Relaxed structures: BaSrGe2

One point defect at a time was put into BaSrGe2: Sr vacancy; Ba vacancy. The perfect cell has 32 atoms. Its lattice was held, and the atoms relaxed.

A neutral Sr vacancy in BaSrGe2 (Pmc21), 32-atom cell, relaxed in r2SCAN:
31
Lattice="-8.4647 -6.3262 0 8.4647 -6.3262 0 0 6.3262 9.1953" pbc="T T T"
Ba 0.095 -11.736 0.108
Ba -4.327 -5.41 0.108
Ge -0.032 -8.629 1.341
Ge -4.201 -2.303 1.341
Ge -0.069 -2.426 1.362
Ge 4.301 -2.426 1.362
Ge 2.116 -7.189 1.809
Ge 2.116 -1.097 1.874
Ge -2.131 -7.218 1.96
Ge -2.101 -0.891 1.96
Sr 2.116 -4.075 3.361
Sr -2.141 -4.015 3.389
Sr 6.373 -4.015 3.389
Ba 0.072 -0.747 4.519
Ba 4.161 -0.747 4.519
Ba 0.088 -7.321 4.558
Ba -4.32 -0.995 4.558
Ge 0.007 -3.969 5.943
Ge 4.225 -3.969 5.943
Ge -4.174 -3.993 6.02
Ge -0.058 2.334 6.02
Ge 2.116 -5.402 6.532
Ge -2.053 -5.45 6.563
Ge -2.179 0.876 6.563
Ge 2.116 0.979 6.648
Sr -2.11 -2.286 7.94
Sr 6.342 -2.286 7.94
Sr 2.116 -2.222 7.924
Sr -6.349 -2.322 7.988
Ba -0.044 0.89 9.194
Ba 4.276 0.89 9.194

A neutral Sr vacancy in BaSrGe2 (Pmc21), 32-atom cell, relaxed in PBEsol:
31
Lattice="-8.3453 -6.2687 0 8.3453 -6.2687 0 0 6.2687 9.0557" pbc="T T T"
Ba -0.042 -5.375 0.008
Ba 4.214 -5.375 0.008
Ba 0.097 -11.618 0.105
Ba -4.269 -5.35 0.105
Ge -0.029 -8.557 1.331
Ge -4.143 -2.288 1.331
Ge -0.07 -2.401 1.35
Ge 4.243 -2.401 1.35
Ge 2.086 -7.114 1.78
Ge 2.086 -1.062 1.838
Ge -2.098 -7.129 1.92
Ge -2.075 -0.861 1.92
Sr -2.114 -3.993 3.33
Sr 2.086 -4.048 3.302
Sr 6.287 -3.993 3.33
Ba 0.085 -7.256 4.498
Ba -4.257 -0.987 4.498
Ba 0.069 -0.768 4.464
Ba 4.103 -0.768 4.464
Ge -4.117 -3.958 5.934
Ge 0.005 -3.928 5.863
Ge 4.168 -3.928 5.863
Ge -0.056 2.311 5.934
Ge 2.086 -5.372 6.419
Ge -2.027 -5.423 6.451
Ge -2.146 0.845 6.451
Ge 2.086 0.957 6.534
Sr -2.078 -2.255 7.813
Sr 6.251 -2.255 7.813
Sr 2.086 -2.188 7.795
Sr -6.259 -2.287 7.863

A neutral Ba vacancy in BaSrGe2 (Pmc21), 32-atom cell, relaxed in r2SCAN (doubtful: the result may have an error that comes from the set-up or the analysis):
31
Lattice="-8.4647 -6.3262 0 8.4647 -6.3262 0 0 6.3262 9.1953" pbc="T T T"
Ge 0 -8.647 1.393
Ge -4.225 -2.373 1.377
Ge 0 -2.39 1.425
Ge 4.225 -2.373 1.377
Ge -2.148 -7.207 1.923
Ge 2.148 -7.207 1.923
Ge -2.1 -0.953 1.969
Ge 2.1 -0.953 1.969
Sr -6.411 -4.066 3.274
Sr 6.411 -4.066 3.274
Sr -2.134 -4.052 3.355
Sr 2.134 -4.052 3.355
Ba 0 -7.192 4.566
Ba -4.216 -0.871 4.615
Ba 0 -0.895 4.64
Ba 4.216 -0.871 4.615
Ge 0 -3.982 5.916
Ge -4.251 -3.929 5.95
Ge 4.251 -3.929 5.95
Ge 0 2.4 5.97
Ge -2.121 -5.395 6.469
Ge 2.121 -5.395 6.469
Ge -2.12 0.958 6.541
Ge 2.12 0.958 6.541
Sr -6.418 -2.185 7.996
Sr 6.418 -2.185 7.996
Sr -2.045 -2.443 8.061
Sr 2.045 -2.443 8.061
Ba -4.297 0.859 9.167
Ba 0 0.88 9.181
Ba 4.297 0.859 9.167

A neutral Ba vacancy in BaSrGe2 (Pmc21), 32-atom cell, relaxed in PBEsol (doubtful: the result may have an error that comes from the set-up or the analysis):
31
Lattice="-8.3453 -6.2687 0 8.3453 -6.2687 0 0 6.2687 9.0557" pbc="T T T"
Ge 0 -8.569 1.386
Ge 0 -2.364 1.416
Ge -4.161 -2.346 1.366
Ge 4.161 -2.346 1.366
Ge -2.118 -7.119 1.88
Ge 2.118 -7.119 1.88
Ge -2.067 -0.913 1.927
Ge 2.067 -0.913 1.927
Sr -6.32 -4.041 3.228
Sr 6.32 -4.041 3.228
Sr -2.107 -4.027 3.294
Sr 2.107 -4.027 3.294
Ba 0 -7.143 4.504
Ba -4.156 -0.877 4.551
Ba 0 -0.905 4.582
Ba 4.156 -0.877 4.551
Ge 0 -3.95 5.834
Ge -4.193 -3.895 5.87
Ge 4.193 -3.895 5.87
Ge 0 2.369 5.896
Ge -2.095 -5.366 6.359
Ge 2.095 -5.366 6.359
Ge -2.092 0.915 6.437
Ge 2.092 0.915 6.437
Sr -2.021 -2.384 7.921
Sr 2.021 -2.384 7.921
Sr -6.318 -2.169 7.866
Sr 6.318 -2.169 7.866
Ba -4.24 0.869 9.036
Ba 4.24 0.869 9.036
Ba 0 0.887 9.053
